Relaxed structures: Zr3TiSeTe7

One point defect at a time was put into Zr3TiSeTe7: Te vacancy (site 4 of 7); Ti-on-Te antisite (site 6 of 7); Se-on-Te antisite (site 7 of 7). The perfect cell has 36 atoms. Its lattice was held, and the atoms relaxed.

Zr3TiSeTe7 (P3m1), relaxed in r2SCAN+D3(BJ)-ATM:
{"group": "P3m1", "cell": {"a": 3.914, "c": 26.568}, "sites": [["Se", "1a", 0, 0, 0.3067], ["Te", "1a", 0, 0, 0.0734], ["Te", "1a", 0, 0, 0.56], ["Te", "1a", 0, 0, 0.8167], ["Te", "1b", "1/3", "2/3", 0.1945], ["Te", "1b", "1/3", "2/3", 0.4243], ["Te", "1b", "1/3", "2/3", 0.681], ["Te", "1b", "1/3", "2/3", 0.9376], ["Ti", "1c", "2/3", "1/3", 0.2591], ["Zr", "1c", "2/3", "1/3", 0.0056], ["Zr", "1c", "2/3", "1/3", 0.4922], ["Zr", "1c", "2/3", "1/3", 0.7489]]}

A neutral Te vacancy (site 4 of 7) in Zr3TiSeTe7 (P3m1), 36-atom cell, relaxed in r2SCAN+D3(BJ):
{"group": "P31m", "cell": {"a": 6.769, "c": 26.369}, "sites": [["Se", "3c", 0, 0.3333, 0.6932], ["Te", "1a", 0, 0, 0.0618], ["Te", "1a", 0, 0, 0.577], ["Te", "1a", 0, 0, 0.8061], ["Te", "2b", "1/3", "2/3", 0.0626], ["Te", "2b", "1/3", "2/3", 0.3212], ["Te", "2b", "1/3", "2/3", 0.577], ["Te", "2b", "1/3", "2/3", 0.8061], ["Te", "3c", 0, 0.3097, 0.1827], ["Te", "3c", 0, 0.3327, 0.4403], ["Te", "3c", 0, 0.3331, 0.9256], ["Ti", "3c", 0, 0.6666, 0.7412], ["Zr", "3c", 0, 0.6213, 0.2482], ["Zr", "3c", 0, 0.666, 0.9936], ["Zr", "3c", 0, 0.6663, 0.5089]]}

A neutral Te vacancy (site 4 of 7) in Zr3TiSeTe7 (P3m1), 36-atom cell, relaxed in rVV10:
{"group": "P31m", "cell": {"a": 6.827, "c": 26.468}, "sites": [["Se", "3c", 0, 0.3333, 0.6921], ["Te", "1a", 0, 0, 0.0627], ["Te", "1a", 0, 0, 0.5775], ["Te", "1a", 0, 0, 0.8071], ["Te", "2b", "1/3", "2/3", 0.0637], ["Te", "2b", "1/3", "2/3", 0.3227], ["Te", "2b", "1/3", "2/3", 0.5776], ["Te", "2b", "1/3", "2/3", 0.8071], ["Te", "3c", 0, 0.3108, 0.1823], ["Te", "3c", 0, 0.3324, 0.439], ["Te", "3c", 0, 0.3331, 0.9248], ["Ti", "3c", 0, 0.6665, 0.7409], ["Zr", "3c", 0, 0.6218, 0.2488], ["Zr", "3c", 0, 0.6658, 0.9937], ["Zr", "3c", 0, 0.6662, 0.5086]]}

A neutral Te vacancy (site 4 of 7) in Zr3TiSeTe7 (P3m1), 36-atom cell, relaxed in r2SCAN+D3(BJ)-ATM:
{"group": "P31m", "cell": {"a": 6.78, "c": 26.568}, "sites": [["Se", "3c", 0, 0.3333, 0.3065], ["Te", "1a", 0, 0, 0.1944], ["Te", "1a", 0, 0, 0.4235], ["Te", "1a", 0, 0, 0.9386], ["Te", "2b", "1/3", "2/3", 0.1944], ["Te", "2b", "1/3", "2/3", 0.4235], ["Te", "2b", "1/3", "2/3", 0.6795], ["Te", "2b", "1/3", "2/3", 0.9379], ["Te", "3c", 0, 0.3092, 0.8169], ["Te", "3c", 0, 0.3328, 0.5592], ["Te", "3c", 0, 0.3332, 0.0738], ["Ti", "3c", 0, 0.6666, 0.2588], ["Zr", "3c", 0, 0.6206, 0.752], ["Zr", "3c", 0, 0.6661, 0.0063], ["Zr", "3c", 0, 0.6663, 0.4911]]}

A neutral Ti-on-Te antisite (site 6 of 7) in Zr3TiSeTe7 (P3m1), 36-atom cell, relaxed in r2SCAN+D3(BJ):
{"group": "P31m", "cell": {"a": 6.769, "c": 26.369}, "sites": [["Se", "1a", 0, 0, 0.6992], ["Se", "2b", "1/3", "2/3", 0.7003], ["Te", "1a", 0, 0, 0.1817], ["Te", "1a", 0, 0, 0.4429], ["Te", "2b", "1/3", "2/3", 0.1817], ["Te", "2b", "1/3", "2/3", 0.4429], ["Te", "2b", "1/3", "2/3", 0.9223], ["Te", "3c", 0, 0.6642, 0.0582], ["Te", "3c", 0, 0.6649, 0.8139], ["Te", "3c", 0, 0.6664, 0.58], ["Te", "3c", 0, 0.6666, 0.3187], ["Ti", "1a", 0, 0, 0.8664], ["Ti", "3c", 0, 0.3305, 0.7482], ["Zr", "3c", 0, 0.3333, 0.2503], ["Zr", "3c", 0, 0.3333, 0.5114], ["Zr", "3c", 0, 0.3343, 0.9911]]}

A neutral Ti-on-Te antisite (site 6 of 7) in Zr3TiSeTe7 (P3m1), 36-atom cell, relaxed in rVV10:
{"group": "P31m", "cell": {"a": 6.827, "c": 26.468}, "sites": [["Se", "1a", 0, 0, 0.6973], ["Se", "2b", "1/3", "2/3", 0.6981], ["Te", "1a", 0, 0, 0.1809], ["Te", "1a", 0, 0, 0.4415], ["Te", "2b", "1/3", "2/3", 0.181], ["Te", "2b", "1/3", "2/3", 0.4415], ["Te", "2b", "1/3", "2/3", 0.9223], ["Te", "3c", 0, 0.6628, 0.06], ["Te", "3c", 0, 0.6664, 0.5805], ["Te", "3c", 0, 0.6666, 0.32], ["Te", "3c", 0, 0.6666, 0.8141], ["Ti", "1a", 0, 0, 0.8698], ["Ti", "3c", 0, 0.3314, 0.747], ["Zr", "3c", 0, 0.3317, 0.9918], ["Zr", "3c", 0, 0.3332, 0.2506], ["Zr", "3c", 0, 0.3333, 0.5109]]}

A neutral Ti-on-Te antisite (site 6 of 7) in Zr3TiSeTe7 (P3m1), 36-atom cell, relaxed in r2SCAN+D3(BJ)-ATM:
{"group": "P31m", "cell": {"a": 6.78, "c": 26.568}, "sites": [["Se", "1a", 0, 0, 0.3], ["Se", "2b", "1/3", "2/3", 0.2986], ["Te", "1a", 0, 0, 0.5565], ["Te", "1a", 0, 0, 0.8181], ["Te", "2b", "1/3", "2/3", 0.0775], ["Te", "2b", "1/3", "2/3", 0.5565], ["Te", "2b", "1/3", "2/3", 0.8181], ["Te", "3c", 0, 0.6647, 0.9426], ["Te", "3c", 0, 0.665, 0.186], ["Te", "3c", 0, 0.6664, 0.4205], ["Te", "3c", 0, 0.6666, 0.682], ["Ti", "1a", 0, 0, 0.134], ["Ti", "3c", 0, 0.3297, 0.2513], ["Zr", "3c", 0, 0.3333, 0.4885], ["Zr", "3c", 0, 0.3333, 0.7499], ["Zr", "3c", 0, 0.3352, 0.0092]]}

A neutral Se-on-Te antisite (site 7 of 7) in Zr3TiSeTe7 (P3m1), 36-atom cell, relaxed in r2SCAN+D3(BJ):
{"group": "P31m", "cell": {"a": 6.769, "c": 26.369}, "sites": [["Se", "1a", 0, 0, 0.7985], ["Se", "3c", 0, 0.3413, 0.6947], ["Te", "1a", 0, 0, 0.0612], ["Te", "1a", 0, 0, 0.3192], ["Te", "1a", 0, 0, 0.5774], ["Te", "2b", "1/3", "2/3", 0.0612], ["Te", "2b", "1/3", "2/3", 0.3192], ["Te", "2b", "1/3", "2/3", 0.5773], ["Te", "2b", "1/3", "2/3", 0.8072], ["Te", "3c", 0, 0.3328, 0.9243], ["Te", "3c", 0, 0.3333, 0.1823], ["Te", "3c", 0, 0.3334, 0.4405], ["Ti", "3c", 0, 0.6814, 0.7437], ["Zr", "3c", 0, 0.6664, 0.9927], ["Zr", "3c", 0, 0.6667, 0.2508], ["Zr", "3c", 0, 0.6667, 0.5089]]}

A neutral Se-on-Te antisite (site 7 of 7) in Zr3TiSeTe7 (P3m1), 36-atom cell, relaxed in rVV10:
{"group": "P31m", "cell": {"a": 6.827, "c": 26.468}, "sites": [["Se", "1a", 0, 0, 0.8001], ["Se", "3c", 0, 0.3413, 0.6937], ["Te", "1a", 0, 0, 0.0621], ["Te", "1a", 0, 0, 0.3201], ["Te", "1a", 0, 0, 0.5784], ["Te", "2b", "1/3", "2/3", 0.0621], ["Te", "2b", "1/3", "2/3", 0.3201], ["Te", "2b", "1/3", "2/3", 0.5784], ["Te", "2b", "1/3", "2/3", 0.8081], ["Te", "3c", 0, 0.3329, 0.9233], ["Te", "3c", 0, 0.3333, 0.1813], ["Te", "3c", 0, 0.3334, 0.4395], ["Ti", "3c", 0, 0.6827, 0.7438], ["Zr", "3c", 0, 0.6664, 0.9927], ["Zr", "3c", 0, 0.6666, 0.2507], ["Zr", "3c", 0, 0.6668, 0.509]]}

A neutral Se-on-Te antisite (site 7 of 7) in Zr3TiSeTe7 (P3m1), 36-atom cell, relaxed in r2SCAN+D3(BJ)-ATM:
{"group": "P31m", "cell": {"a": 6.78, "c": 26.568}, "sites": [["Se", "1a", 0, 0, 0.2021], ["Se", "3c", 0, 0.3413, 0.305], ["Te", "1a", 0, 0, 0.4232], ["Te", "1a", 0, 0, 0.6813], ["Te", "1a", 0, 0, 0.9392], ["Te", "2b", "1/3", "2/3", 0.1933], ["Te", "2b", "1/3", "2/3", 0.4233], ["Te", "2b", "1/3", "2/3", 0.6813], ["Te", "2b", "1/3", "2/3", 0.9392], ["Te", "3c", 0, 0.3328, 0.075], ["Te", "3c", 0, 0.3333, 0.8171], ["Te", "3c", 0, 0.3333, 0.559], ["Ti", "3c", 0, 0.6814, 0.2564], ["Zr", "3c", 0, 0.6665, 0.0072], ["Zr", "3c", 0, 0.6667, 0.7492], ["Zr", "3c", 0, 0.6667, 0.4911]]}
